Relaxed structures: HfAuAl

One point defect at a time was put into HfAuAl: Hf vacancy; Al-on-Hf antisite; He interstitial. The perfect cell has 27 atoms. Its lattice was held, and the atoms relaxed.

HfAuAl (P31m), relaxed in r2SCAN:
{"group": "P31m", "cell": {"a": 6.777, "c": 4.108}, "sites": [["Al", "3c", 0, 0.7507, 0.5002], ["Au", "1a", 0, 0, 0.0001], ["Au", "2b", "1/3", "2/3", 0.4997], ["Hf", "3c", 0, 0.4192, 0]]}

HfAuAl (P31m), relaxed in PBEsol:
{"group": "P31m", "cell": {"a": 6.744, "c": 4.092}, "sites": [["Al", "3c", 0, 0.7503, 0.5001], ["Au", "1a", 0, 0, 0.0001], ["Au", "2b", "1/3", "2/3", 0.4999], ["Hf", "3c", 0, 0.4194, 0]]}

A neutral Hf vacancy in HfAuAl (P31m), 27-atom cell, relaxed in r2SCAN:
26
Lattice="-3.3884 -5.8689 4.1076 6.7768 0 4.1076 -3.3884 5.8689 4.1076" pbc="T T T"
Al 0.866 -1.432 2.043
Al 0.866 1.432 2.043
Al -1.682 0 2.062
Hf -1.41 -2.489 4.115
Au -0.007 0 4.111
Hf 2.869 0 4.057
Au 6.748 0 4.106
Hf -1.41 2.489 4.115
Au 3.392 -1.948 6.143
Al 0.852 -1.428 6.148
Al 0.852 1.428 6.148
Au 3.392 1.948 6.143
Au 0.022 -3.886 6.163
Au -3.396 -1.969 6.179
Al -1.734 0 6.221
Au -3.396 1.969 6.179
Au 0.022 3.886 6.163
Hf 1.983 -3.392 8.222
Hf -1.451 -2.468 8.208
Au -0.006 0 8.208
Hf -1.451 2.468 8.208
Hf 1.983 3.392 8.222
Hf 2.862 0 8.271
Al -1.732 0 10.194
Al 0.838 -1.441 10.289
Al 0.838 1.441 10.289

A neutral Hf vacancy in HfAuAl (P31m), 27-atom cell, relaxed in PBEsol:
26
Lattice="-3.3721 -5.8407 4.092 6.7443 0 4.092 -3.3721 5.8407 4.092" pbc="T T T"
Al 0.861 -1.431 2.033
Al 0.861 1.431 2.033
Al -1.679 0 2.052
Hf 2.857 0 4.038
Hf -1.407 -2.471 4.103
Au -0.007 0 4.096
Au 6.715 0 4.091
Hf -1.407 2.471 4.103
Au 0.02 -3.872 6.133
Au 3.374 -1.936 6.118
Al 0.849 -1.427 6.125
Al 0.849 1.427 6.125
Au 3.374 1.936 6.118
Au 0.02 3.872 6.133
Au -3.383 -1.959 6.161
Al -1.73 0 6.206
Au -3.383 1.959 6.161
Hf 1.975 -3.373 8.191
Hf -1.438 -2.461 8.173
Au 0.004 0 8.179
Hf 2.851 0 8.241
Hf -1.438 2.461 8.173
Hf 1.975 3.373 8.191
Al -1.725 0 10.151
Al 0.834 -1.441 10.254
Al 0.834 1.441 10.254

A neutral Al-on-Hf antisite in HfAuAl (P31m), 27-atom cell, relaxed in r2SCAN:
27
Lattice="-3.3884 -5.8689 4.1076 6.7768 0 4.1076 -3.3884 5.8689 4.1076" pbc="T T T"
Al -1.654 0 2.032
Al 0.809 -1.5 2.097
Al 0.809 1.5 2.097
Hf -1.424 -2.543 4.137
Au -0.011 0 4.098
Hf 2.849 0 4.139
Hf -1.424 2.543 4.137
Au 3.39 -1.95 6.147
Al 0.827 -1.48 6.137
Al 0.827 1.48 6.137
Au 3.39 1.95 6.147
Au -0.005 -3.963 6.162
Au -3.418 -1.894 6.179
Al -1.673 0 6.166
Au -3.418 1.894 6.179
Au -0.005 3.963 6.162
Hf 1.985 -3.396 8.21
Hf -1.431 -2.433 8.195
Au -6.682 0 8.233
Al -3.952 0 8.22
Au 0.038 0 8.203
Hf 2.874 0 8.174
Hf -1.431 2.433 8.195
Hf 1.985 3.396 8.21
Al 0.813 -1.475 10.253
Al -1.659 0 10.276
Al 0.813 1.475 10.253

A neutral Al-on-Hf antisite in HfAuAl (P31m), 27-atom cell, relaxed in PBEsol:
27
Lattice="-3.3721 -5.8407 4.092 6.7443 0 4.092 -3.3721 5.8407 4.092" pbc="T T T"
Al -1.651 0 2.018
Al 0.8 -1.5 2.093
Al 0.8 1.5 2.093
Hf -1.419 -2.532 4.12
Au -0.018 0 4.083
Hf 2.828 0 4.122
Hf -1.419 2.532 4.12
Au -0.007 -3.947 6.139
Au 3.37 -1.938 6.119
Al 0.822 -1.479 6.113
Al -1.666 0 6.138
Al 0.822 1.479 6.113
Au 3.37 1.938 6.119
Au -0.007 3.947 6.139
Au -3.404 -1.879 6.158
Au -3.404 1.879 6.158
Hf 2.863 0 8.141
Hf 1.985 -3.378 8.181
Hf -1.419 -2.425 8.164
Au -6.641 0 8.202
Al -3.913 0 8.196
Au 0.034 0 8.17
Hf -1.419 2.425 8.164
Hf 1.985 3.378 8.181
Al 0.806 -1.472 10.209
Al -1.65 0 10.248
Al 0.806 1.472 10.209

A neutral He interstitial in HfAuAl (P31m), 27-atom cell, relaxed in r2SCAN:
28
Lattice="-3.3884 -5.8689 4.1076 6.7768 0 4.1076 -3.3884 5.8689 4.1076" pbc="T T T"
Al -1.669 -0.088 2.122
Al 0.884 1.388 2.072
Hf -1.366 -2.564 4.109
Au 0.096 -0.088 4.096
Hf 2.928 -0.088 4.095
Au 6.625 -0.088 4.14
Hf -1.365 2.388 4.109
Au 0.06 -4.002 6.139
Al -1.581 -0.088 6.063
Au 0.06 3.826 6.139
Au -3.325 -2.026 6.17
Au 3.445 -2.049 6.173
Al 0.911 -1.548 6.151
Al 0.911 1.372 6.151
Au -3.325 1.851 6.17
Au 3.444 1.873 6.173
Al -2.505 4.305 6.179
Hf 1.976 -3.463 8.212
Hf -1.338 -2.561 8.217
Hf -4.257 -0.087 8.245
He -2.435 -0.089 8.159
Au 0.104 -0.088 8.205
Hf 2.903 -0.088 8.242
Hf -1.338 2.385 8.217
Hf 1.976 3.287 8.212
Al 0.892 -1.547 10.27
Al -1.635 -0.088 10.288
Al 0.892 1.371 10.269

A neutral He interstitial in HfAuAl (P31m), 27-atom cell, relaxed in PBEsol:
28
Lattice="-3.3721 -5.8407 4.092 6.7443 0 4.092 -3.3721 5.8407 4.092" pbc="T T T"
Al -1.663 -0.087 2.113
Al 0.878 1.386 2.06
Hf -1.361 -2.55 4.094
Au 0.095 -0.087 4.08
Hf 2.914 -0.088 4.079
Au 6.597 -0.088 4.121
Hf -1.361 2.375 4.094
Al -1.58 -0.087 6.046
Au 0.057 -3.982 6.114
Al 0.908 -1.543 6.127
Al 0.908 1.368 6.126
Au 0.057 3.807 6.114
Au -3.311 -2.014 6.151
Au 3.427 -2.038 6.151
Au -3.311 1.839 6.151
Au 3.427 1.863 6.15
Al -2.494 4.279 6.152
He -2.413 -0.088 8.129
Hf 1.966 -3.444 8.183
Hf -1.33 -2.55 8.184
Hf -4.228 -0.088 8.213
Au 0.109 -0.087 8.174
Hf 2.891 -0.088 8.209
Hf -1.33 2.375 8.184
Hf 1.966 3.269 8.183
Al 0.886 -1.542 10.235
Al -1.633 -0.087 10.242
Al 0.886 1.367 10.235
